Relaxed structures: YSc2InN4

In YSc2InN4, every Sc atom was replaced by Al or Ga. Each began in the structure of YSc2InN4, and the atoms and the lattice relaxed within its symmetry.

YAl2InN4 (P2/m), relaxed in PBEsol (VASP):
{"group": "P2/m", "cell": {"a": 5.343, "b": 3.145, "c": 5.443, "beta": 108.72}, "sites": [["Al", "1f", 0, 0.5, 0.5], ["Al", "1g", 0.5, 0, 0.5], ["In", "1e", 0.5, 0.5, 0], ["N", "2m", 0.2437, 0, 0.7113], ["N", "2n", 0.2633, 0.5, 0.283], ["Y", "1a", 0, 0, 0]]}

YAl2InN4 (P2/m), relaxed in r2SCAN (VASP):
{"group": "P2/m", "cell": {"a": 5.358, "b": 3.148, "c": 5.456, "beta": 108.7}, "sites": [["Al", "1f", 0, 0.5, 0.5], ["Al", "1g", 0.5, 0, 0.5], ["In", "1e", 0.5, 0.5, 0], ["N", "2m", 0.2441, 0, 0.7114], ["N", "2n", 0.2641, 0.5, 0.2838], ["Y", "1a", 0, 0, 0]]}

YAl2InN4 (P2/m), relaxed in PBE (CP2K):
{"group": "P2/m", "cell": {"a": 5.398, "b": 3.183, "c": 5.507, "beta": 108.56}, "sites": [["Al", "1f", 0, 0.5, 0.5], ["Al", "1g", 0.5, 0, 0.5], ["In", "1e", 0.5, 0.5, 0], ["N", "2m", 0.243, 0, 0.709], ["N", "2n", 0.2629, 0.5, 0.2833], ["Y", "1a", 0, 0, 0]]}

YGa2InN4 (P2/m), unstable to distortion according to a learned potential, relaxed in PBEsol (VASP):
{"group": "P2/m", "cell": {"a": 5.44, "b": 3.239, "c": 5.457, "beta": 108.38}, "sites": [["Ga", "1f", 0, 0.5, 0.5], ["Ga", "1g", 0.5, 0, 0.5], ["In", "1e", 0.5, 0.5, 0], ["N", "2m", 0.2519, 0, 0.7211], ["N", "2n", 0.2574, 0.5, 0.2724], ["Y", "1a", 0, 0, 0]]}

YGa2InN4 (P2/m), unstable to distortion according to a learned potential, relaxed in r2SCAN (VASP):
{"group": "P2/m", "cell": {"a": 5.465, "b": 3.243, "c": 5.481, "beta": 108.47}, "sites": [["Ga", "1f", 0, 0.5, 0.5], ["Ga", "1g", 0.5, 0, 0.5], ["In", "1e", 0.5, 0.5, 0], ["N", "2m", 0.2515, 0, 0.7213], ["N", "2n", 0.2589, 0.5, 0.273], ["Y", "1a", 0, 0, 0]]}

YGa2InN4 (P2/m), unstable to distortion according to a learned potential, relaxed in PBE (CP2K):
{"group": "P2/m", "cell": {"a": 5.483, "b": 3.357, "c": 5.485, "beta": 106.32}, "sites": [["Ga", "1f", 0, 0.5, 0.5], ["Ga", "1g", 0.5, 0, 0.5], ["In", "1e", 0.5, 0.5, 0], ["N", "2m", 0.2706, 0, 0.7357], ["N", "2n", 0.2406, 0.5, 0.2785], ["Y", "1a", 0, 0, 0]]}

YAl2InN4 (P2/m), held on the lattice of YSc2InN4, relaxed in PBEsol (VASP):
{"group": "P2/m", "cell": {"a": 5.623, "b": 3.275, "c": 5.692, "beta": 109.87}, "sites": [["Al", "1f", 0, 0.5, 0.5], ["Al", "1g", 0.5, 0, 0.5], ["In", "1e", 0.5, 0.5, 0], ["N", "2m", 0.2402, 0, 0.7087], ["N", "2n", 0.2653, 0.5, 0.2763], ["Y", "1a", 0, 0, 0]]}

YAl2InN4 (P2/m), held on the lattice of YSc2InN4, relaxed in r2SCAN (VASP):
{"group": "P2/m", "cell": {"a": 5.665, "b": 3.296, "c": 5.725, "beta": 109.79}, "sites": [["Al", "1f", 0, 0.5, 0.5], ["Al", "1g", 0.5, 0, 0.5], ["In", "1e", 0.5, 0.5, 0], ["N", "2m", 0.2399, 0, 0.7082], ["N", "2n", 0.2669, 0.5, 0.2762], ["Y", "1a", 0, 0, 0]]}

YAl2InN4 (P2/m), held on the lattice of YSc2InN4, relaxed in PBE (CP2K):
{"group": "P2/m", "cell": {"a": 5.691, "b": 3.315, "c": 5.76, "beta": 109.83}, "sites": [["Al", "1f", 0, 0.5, 0.5], ["Al", "1g", 0.5, 0, 0.5], ["In", "1e", 0.5, 0.5, 0], ["N", "2m", 0.2376, 0, 0.7046], ["N", "2n", 0.2662, 0.5, 0.2751], ["Y", "1a", 0, 0, 0]]}
